Relaxed structures: Fe4IrCoSi2

One point defect at a time was put into Fe4IrCoSi2: Ir vacancy; Co-on-Ir antisite. The perfect cell has 32 atoms. Its lattice was held, and the atoms relaxed.

A neutral Ir vacancy in Fe4IrCoSi2 (P-4m2), 32-atom cell, spin-polarized, relaxed in r2SCAN (doubtful: the result may have an error that comes from the set-up or the analysis):
{"group": "I-4m2", "cell": {"a": 8.009, "c": 11.469}, "sites": [["Co", "8h", 0.2494, 0.2506, 0.75], ["Fe", "2c", 0, 0.5, 0.25], ["Fe", "2d", 0, 0.5, 0.75], ["Fe", "4e", 0, 0, 0.2514], ["Fe", "8g", 0.2498, 0.2498, 0.5], ["Fe", "8i", 0, 0.2338, 0.8762], ["Fe", "8i", 0, 0.2508, 0.3667], ["Ir", "2b", 0, 0, 0.5], ["Ir", "4f", 0, 0.5, 0.5016], ["Si", "8i", 0, 0.2382, 0.1221], ["Si", "8i", 0, 0.2504, 0.6299]]}

A neutral Ir vacancy in Fe4IrCoSi2 (P-4m2), 32-atom cell, spin-polarized, relaxed in PBEsol (doubtful: the result may have an error that comes from the set-up or the analysis):
{"group": "I-4m2", "cell": {"a": 7.979, "c": 11.303}, "sites": [["Co", "8h", 0.249, 0.251, 0.75], ["Fe", "2c", 0, 0.5, 0.25], ["Fe", "2d", 0, 0.5, 0.75], ["Fe", "4e", 0, 0, 0.2513], ["Fe", "8g", 0.2489, 0.2489, 0.5], ["Fe", "8i", 0, 0.231, 0.8786], ["Fe", "8i", 0, 0.2511, 0.3662], ["Ir", "2b", 0, 0, 0.5], ["Ir", "4f", 0, 0.5, 0.5016], ["Si", "8i", 0, 0.2377, 0.1219], ["Si", "8i", 0, 0.2519, 0.6313]]}

A neutral Co-on-Ir antisite in Fe4IrCoSi2 (P-4m2), 32-atom cell, spin-polarized, relaxed in r2SCAN (doubtful: the result may have an error that comes from the set-up or the analysis):
{"group": "I-4m2", "cell": {"a": 8.009, "c": 11.469}, "sites": [["Co", "2a", 0, 0, 0], ["Co", "8h", 0.2497, 0.2503, 0.75], ["Fe", "2c", 0, 0.5, 0.25], ["Fe", "2d", 0, 0.5, 0.75], ["Fe", "4e", 0, 0, 0.25], ["Fe", "8g", 0.2492, 0.2492, 0], ["Fe", "8i", 0, 0.2425, 0.8715], ["Fe", "8i", 0, 0.2501, 0.3668], ["Ir", "2b", 0, 0, 0.5], ["Ir", "4f", 0, 0.5, 0.5003], ["Si", "8i", 0, 0.2447, 0.1267], ["Si", "8i", 0, 0.2505, 0.6302]]}

A neutral Co-on-Ir antisite in Fe4IrCoSi2 (P-4m2), 32-atom cell, spin-polarized, relaxed in PBEsol (doubtful: the result may have an error that comes from the set-up or the analysis):
{"group": "I-4m2", "cell": {"a": 7.979, "c": 11.303}, "sites": [["Co", "2a", 0, 0, 0], ["Co", "8h", 0.2497, 0.2503, 0.75], ["Fe", "2c", 0, 0.5, 0.25], ["Fe", "2d", 0, 0.5, 0.75], ["Fe", "4e", 0, 0, 0.2497], ["Fe", "8g", 0.2493, 0.2493, 0], ["Fe", "8i", 0, 0.2423, 0.8717], ["Fe", "8i", 0, 0.2501, 0.3665], ["Ir", "2b", 0, 0, 0.5], ["Ir", "4f", 0, 0.5, 0.5004], ["Si", "8i", 0, 0.2443, 0.1259], ["Si", "8i", 0, 0.2508, 0.6301]]}
